Relaxed structures: Ru5Rh7

In Ru5Rh7, one Rh atom in 14 (next to 5 Rh and 7 Ru) was replaced by Ni, Pd or Au. All runs used one cell of 24 atoms, in which the atoms and the lattice relaxed.

Ru5Rh7 (P2/m), relaxed in HSE06:
{"group": "P2/m", "cell": {"a": 5.322, "b": 3.763, "c": 8.436, "beta": 108.37}, "sites": [["Rh", "1d", 0.5, 0, 0], ["Rh", "2m", 0.3291, 0, 0.6583], ["Rh", "2n", 0.1617, 0.5, 0.8332], ["Rh", "2n", 0.3282, 0.5, 0.1671], ["Ru", "1a", 0, 0, 0], ["Ru", "1f", 0, 0.5, 0.5], ["Ru", "1h", 0.5, 0.5, 0.5], ["Ru", "2m", 0.1672, 0, 0.3343]]}

Ni substituting for Rh (next to 5 Rh and 7 Ru) in Ru5Rh7 (P2/m), 1 in 14, relaxed in r2SCAN:
24
Lattice="5.3442 -0.0004 -3.7744 5.3442 -0.0004 3.7744 2.6727 -8.0378 0" pbc="T T T"
Rh 6.703 -6.699 -1.886
Rh 9.332 -6.701 -1.893
Ru 3.997 -4.01 -1.873
Ru 6.692 -4.01 -1.904
Rh 4.023 -1.354 -1.873
Rh 6.665 -1.355 -1.905
Ru 13.351 -8.029 0
Ru 8.016 -5.367 0
Ru 2.672 -5.322 0
Rh 5.362 -5.29 0
Rh 10.671 -5.287 0
Ni 2.673 -2.73 0
Ru 5.323 -2.688 0
Rh 8.016 -2.745 0
Ru 10.711 -2.685 0
Rh 2.671 -0.013 0
Ru 5.355 -0.011 0
Rh 8.017 0 0
Rh 6.703 -6.699 1.886
Rh 9.332 -6.701 1.893
Ru 3.997 -4.01 1.873
Ru 6.692 -4.01 1.904
Rh 4.023 -1.354 1.873
Rh 6.665 -1.355 1.905

Ni substituting for Rh (next to 5 Rh and 7 Ru) in Ru5Rh7 (P2/m), 1 in 14, relaxed in PBEsol:
24
Lattice="5.3193 -0.0003 -3.757 5.3193 -0.0003 3.757 2.6601 -7.9977 0" pbc="T T T"
Rh 6.67 -6.666 -1.877
Rh 9.29 -6.666 -1.883
Ru 3.98 -3.991 -1.866
Ru 6.66 -3.991 -1.893
Rh 4.004 -1.346 -1.866
Rh 6.635 -1.347 -1.894
Ru 13.289 -7.99 0
Ru 2.66 -5.299 0
Rh 5.335 -5.269 0
Ru 7.979 -5.34 0
Rh 10.623 -5.266 0
Ni 2.66 -2.714 0
Ru 5.301 -2.673 0
Rh 7.978 -2.725 0
Ru 10.658 -2.67 0
Rh 2.659 -0.012 0
Ru 5.329 -0.011 0
Rh 7.979 0 0
Rh 6.67 -6.666 1.877
Rh 9.29 -6.666 1.883
Ru 3.98 -3.991 1.866
Ru 6.66 -3.991 1.893
Rh 4.004 -1.346 1.866
Rh 6.635 -1.347 1.894

Ni substituting for Rh (next to 5 Rh and 7 Ru) in Ru5Rh7 (P2/m), 1 in 14, relaxed in HSE06:
24
Lattice="5.3081 -0.0001 -3.7488 5.3081 -0.0001 3.7488 2.6542 -7.9943 0" pbc="T T T"
Rh 6.662 -6.666 -1.872
Rh 9.264 -6.667 -1.878
Ru 3.973 -3.988 -1.863
Ru 6.643 -3.988 -1.888
Rh 4 -1.344 -1.862
Rh 6.616 -1.345 -1.891
Rh 10.618 -7.993 0
Ru 13.26 -7.978 0
Ru 2.655 -5.294 0
Rh 5.327 -5.25 0
Ru 7.961 -5.337 0
Rh 10.596 -5.25 0
Ni 2.654 -2.719 0
Ru 5.284 -2.68 0
Rh 7.96 -2.739 0
Ru 10.641 -2.679 0
Rh 2.652 -0.009 0
Ru 5.319 -0.012 0
Rh 6.662 -6.666 1.872
Rh 9.264 -6.667 1.878
Ru 3.973 -3.988 1.863
Ru 6.643 -3.988 1.888
Rh 4 -1.344 1.862
Rh 6.616 -1.345 1.891

Pd substituting for Rh (next to 5 Rh and 7 Ru) in Ru5Rh7 (P2/m), 1 in 14, relaxed in r2SCAN:
24
Lattice="5.3683 -0.0005 -3.7888 5.3683 -0.0005 3.7888 2.6849 -8.0653 0" pbc="T T T"
Rh 6.735 -6.72 -1.895
Rh 9.372 -6.721 -1.892
Ru 6.698 -4.046 -1.877
Ru 9.407 -4.046 -1.875
Rh 4.057 -1.337 -1.906
Rh 6.68 -1.338 -1.886
Ru 2.687 -8.053 0
Rh 10.737 -8.061 0
Rh 5.369 -8.046 0
Ru 2.684 -5.394 0
Ru 8.053 -5.379 0
Rh 5.37 -5.313 0
Rh 10.737 -5.31 0
Rh 8.052 -2.756 0
Pd 2.685 -2.723 0
Ru 5.392 -2.695 0
Ru 10.713 -2.701 0
Ru 5.366 -0.011 0
Rh 6.735 -6.72 1.895
Rh 9.372 -6.721 1.892
Ru 6.698 -4.046 1.877
Ru 9.407 -4.046 1.875
Rh 4.057 -1.337 1.906
Rh 6.68 -1.338 1.886

Pd substituting for Rh (next to 5 Rh and 7 Ru) in Ru5Rh7 (P2/m), 1 in 14, relaxed in PBEsol:
24
Lattice="5.3418 -0.0003 -3.7709 5.3418 -0.0003 3.7709 2.6714 -8.0243 0" pbc="T T T"
Rh 6.7 -6.686 -1.885
Rh 9.327 -6.687 -1.883
Ru 6.666 -4.024 -1.87
Ru 9.359 -4.024 -1.868
Rh 4.035 -1.331 -1.896
Rh 6.649 -1.332 -1.877
Ru 2.673 -8.015 0
Rh 5.342 -8.007 0
Rh 10.684 -8.021 0
Ru 2.671 -5.365 0
Ru 8.013 -5.353 0
Rh 5.343 -5.291 0
Rh 10.683 -5.288 0
Pd 2.672 -2.707 0
Ru 5.362 -2.681 0
Rh 8.012 -2.736 0
Ru 10.664 -2.685 0
Ru 5.34 -0.009 0
Rh 6.7 -6.686 1.885
Rh 9.327 -6.687 1.883
Ru 6.666 -4.024 1.87
Ru 9.359 -4.024 1.868
Rh 4.035 -1.331 1.896
Rh 6.649 -1.332 1.877

Pd substituting for Rh (next to 5 Rh and 7 Ru) in Ru5Rh7 (P2/m), 1 in 14, relaxed in HSE06:
24
Lattice="5.3332 -0.0002 -3.7633 5.3332 -0.0002 3.7633 2.667 -8.0199 0" pbc="T T T"
Rh 6.695 -6.684 -1.884
Rh 9.307 -6.685 -1.879
Ru 6.649 -4.023 -1.86
Ru 9.349 -4.024 -1.856
Rh 4.035 -1.326 -1.893
Rh 6.632 -1.328 -1.872
Ru 2.672 -8 0
Rh 5.334 -7.999 0
Rh 10.667 -8.014 0
Ru 2.667 -5.368 0
Rh 5.334 -5.274 0
Ru 8.001 -5.342 0
Rh 10.667 -5.272 0
Pd 2.667 -2.715 0
Ru 5.362 -2.684 0
Rh 7.999 -2.749 0
Ru 10.639 -2.696 0
Ru 5.328 -0.014 0
Rh 6.695 -6.684 1.884
Rh 9.307 -6.685 1.879
Ru 6.649 -4.023 1.86
Ru 9.349 -4.024 1.856
Rh 4.035 -1.326 1.893
Rh 6.632 -1.328 1.872

Au substituting for Rh (next to 5 Rh and 7 Ru) in Ru5Rh7 (P2/m), 1 in 14, relaxed in r2SCAN:
24
Lattice="5.384 -0.0004 -3.7972 5.384 -0.0004 3.7972 2.6927 -8.0848 0" pbc="T T T"
Rh 6.754 -6.736 -1.901
Rh 9.398 -6.737 -1.894
Ru 6.703 -4.071 -1.86
Ru 9.45 -4.072 -1.854
Rh 4.078 -1.327 -1.924
Rh 6.692 -1.327 -1.875
Ru 2.697 -8.066 0
Rh 10.768 -8.077 0
Rh 5.385 -8.044 0
Ru 2.693 -5.438 0
Ru 8.077 -5.393 0
Rh 5.379 -5.325 0
Rh 10.776 -5.323 0
Rh 8.075 -2.767 0
Au 2.693 -2.716 0
Ru 5.436 -2.703 0
Ru 10.718 -2.712 0
Ru 5.377 -0.01 0
Rh 6.754 -6.736 1.901
Rh 9.398 -6.737 1.894
Ru 6.703 -4.071 1.86
Ru 9.45 -4.072 1.854
Rh 4.078 -1.327 1.924
Rh 6.692 -1.327 1.875

Au substituting for Rh (next to 5 Rh and 7 Ru) in Ru5Rh7 (P2/m), 1 in 14, relaxed in PBEsol:
24
Lattice="5.357 -0.0001 -3.7788 5.357 -0.0001 3.7788 2.6787 -8.0422 0" pbc="T T T"
Rh 6.719 -6.701 -1.891
Rh 9.352 -6.701 -1.885
Ru 6.671 -4.047 -1.854
Rh 4.055 -1.321 -1.913
Rh 6.66 -1.321 -1.867
Ru 9.399 -4.048 -1.85
Ru 2.682 -8.026 0
Rh 5.357 -8.003 0
Rh 10.714 -8.035 0
Ru 2.679 -5.406 0
Ru 8.037 -5.366 0
Rh 5.353 -5.302 0
Rh 10.72 -5.3 0
Au 2.68 -2.7 0
Ru 5.404 -2.687 0
Rh 8.035 -2.746 0
Ru 10.669 -2.695 0
Ru 5.351 -0.007 0
Ru 9.399 -4.048 1.85
Rh 6.719 -6.701 1.891
Rh 9.352 -6.701 1.885
Ru 6.671 -4.047 1.854
Rh 4.055 -1.321 1.913
Rh 6.66 -1.321 1.867

Au substituting for Rh (next to 5 Rh and 7 Ru) in Ru5Rh7 (P2/m), 1 in 14, relaxed in HSE06:
24
Lattice="5.3508 0 -3.7713 5.3508 0 3.7713 2.6754 -8.0416 0" pbc="T T T"
Rh 6.716 -6.702 -1.892
Rh 9.337 -6.703 -1.882
Rh 4.057 -1.314 -1.911
Rh 6.647 -1.313 -1.86
Ru 6.654 -4.051 -1.841
Ru 9.396 -4.053 -1.833
Ru 2.681 -8.011 0
Rh 5.351 -8.001 0
Rh 10.7 -8.033 0
Ru 2.676 -5.414 0
Ru 8.028 -5.355 0
Rh 5.343 -5.286 0
Rh 10.71 -5.285 0
Rh 8.025 -2.763 0
Au 2.676 -2.707 0
Ru 5.412 -2.691 0
Ru 10.643 -2.71 0
Ru 5.34 -0.012 0
Ru 6.654 -4.051 1.841
Ru 9.396 -4.053 1.833
Rh 6.716 -6.702 1.892
Rh 9.337 -6.703 1.882
Rh 4.057 -1.314 1.911
Rh 6.647 -1.313 1.86
